Hexagonal MnFeSn from first principles

The starting structure is that of MnFeGe (P6_3/mmc), with Ge replaced by Sn.

Method
We optimised the atoms and lattice with plane-wave PBEsol in GPAW, keeping the symmetry. We then ran r2SCAN (VASP) and all-electron LDA (FLEUR) on the result. For comparison we relaxed it with the machine-learned potential SevenNet-0.

Computing times, on virtual CPUs of a shared server
Method | k-points | One run
PBEsol (GPAW) | 10×10×7 | 2.1 min on 6 CPUs
LDA (FLEUR) | 10×10×7 | not given
r2SCAN (VASP) | 10×10×7 | not given
SevenNet-0 | n/a | under 1 s on 1 CPU
One run is the wall time to compute the 6-atom cell from scratch, at fixed geometry with those k-points, plus any analysis of its bands, orbitals and charges, which differs between methods.

A machine-learned potential finds that this structure, once disturbed, distorts and gains at least 27 meV per atom. The density of states is a broadened average over interpolated bands, and can be 20% or more from the value at the Fermi level itself. The formation energy's elemental references include antiferromagnetic fcc Mn. The spins were started parallel, and another order may lie lower.

Properties
Property | PBEsol | SevenNet-0 | r2SCAN | LDA
Formation energy (eV/atom) | 0.156 | 0.123 | n/a | n/a
Spin moment per atom (μB) | 1.39 | n/a | 1.89 | 1.24
Volume per atom (Å³) | 14.18 | 15.24 | n/a | n/a
Density of states at E_F (states/eV per atom) | 1.17 | n/a | 1.08 | 1.18

It has no band gap in PBEsol, and the states at the Fermi level are mainly Fe d and Mn d.

Stability
At 0 K, SevenNet-0 finds it unstable, with imaginary vibration at the zone centre (down to 64i cm⁻¹). In PBEsol it is unstable against its elements.

Structure
{"space_group": "P63/mmc (No. 194)", "abc_angstrom": [4.323, 4.323, 5.258], "angles": [90, 90, 120], "sites": [["Mn", "2a", 0, 0, 0], ["Fe", "2d", 0.6667, 0.3333, 0.25], ["Sn", "2c", 0.3333, 0.6667, 0.25]]}